Relaxed structures: In2GaAs3

One point defect at a time was put into strained In2GaAs3: As-on-Ga antisite; Ga-on-As antisite (next to 2 Ga and 2 In). The perfect cell has 30 atoms. Its lattice was held, and the atoms relaxed.

In2GaAs3 (Cm), under -1% of biaxial strain in the (001) plane, relaxed in PBE (GPAW):
{"group": "Cm", "cell": {"a": 7.422, "b": 12.676, "c": 4.224, "beta": 124.69}, "sites": [["As", "2a", 0.4776, 0.5, 0.9775], ["As", "4b", 0.0124, 0.34, 0.0123], ["Ga", "2a", 0.2485, 0.5, 0.2487], ["In", "4b", 0.2495, 0.1641, 0.2496]]}

A neutral As-on-Ga antisite in In2GaAs3 (Cm), under -1% of biaxial strain in the (001) plane, 30-atom cell, relaxed in PBE (GPAW):
30
Lattice="6.3378 6.3353 3.0515 6.3378 -6.3353 -3.0515 0 8.447 -6.1029" pbc="T T T"
As 4.3 4.224 -6.013
As 8.376 4.224 -6.013
As 4.318 8.454 -6.039
As 8.358 8.454 -6.039
In 2.063 4.191 -4.586
In 10.613 4.191 -4.586
Ga 6.338 4.31 -4.592
In 2.079 8.482 -4.601
Ga 6.338 8.469 -4.589
In 10.597 8.482 -4.601
As 6.338 -0.004 -4.549
As 6.338 2.258 -3.17
As 6.338 6.386 -3.188
As 6.338 10.561 -3.201
As 6.338 -2.273 -3.144
As 2.03 2.104 -2.97
As 10.645 2.104 -2.97
As 2.05 6.342 -3.025
As 10.626 6.342 -3.025
In 4.246 -2.125 -1.51
In 8.43 -2.125 -1.51
In 4.254 2.123 -1.523
In 8.422 2.123 -1.523
In 4.26 6.332 -1.514
In 8.415 6.332 -1.514
As 4.302 4.223 0.076
As 8.374 4.223 0.076
Ga 6.338 4.206 1.508
Ga 6.338 8.36 1.514
As 6.338 6.29 2.906

A neutral Ga-on-As antisite (next to 2 Ga and 2 In) in In2GaAs3 (Cm), under -1% of biaxial strain in the (001) plane, 30-atom cell, relaxed in PBE (GPAW):
30
Lattice="6.3378 6.3353 3.0515 6.3378 -6.3353 -3.0515 0 8.447 -6.1029" pbc="T T T"
As 4.307 4.244 -6.012
As 8.369 4.244 -6.012
As 4.276 8.447 -6.025
As 8.399 8.447 -6.025
Ga 6.338 0.026 -4.574
In 2.063 4.237 -4.584
Ga 6.338 4.229 -4.58
In 10.613 4.237 -4.584
Ga 6.338 8.418 -4.581
Ga 6.338 -4.188 -4.548
In 2.019 8.464 -4.543
In 10.657 8.464 -4.543
As 6.338 -2.074 -3.182
As 6.338 2.124 -3.178
As 6.338 6.325 -3.184
As 6.338 10.524 -3.209
As 2.005 2.118 -2.995
As 10.671 2.118 -2.995
As 2.024 6.33 -2.961
As 10.652 6.33 -2.961
In 4.233 2.095 -1.553
In 8.443 2.095 -1.553
In 4.245 -2.106 -1.536
In 8.431 -2.106 -1.536
In 4.268 6.322 -1.512
In 8.407 6.322 -1.512
As 4.309 4.187 0.057
As 8.366 4.187 0.057
Ga 6.338 4.213 1.527
Ga 6.338 6.32 2.817
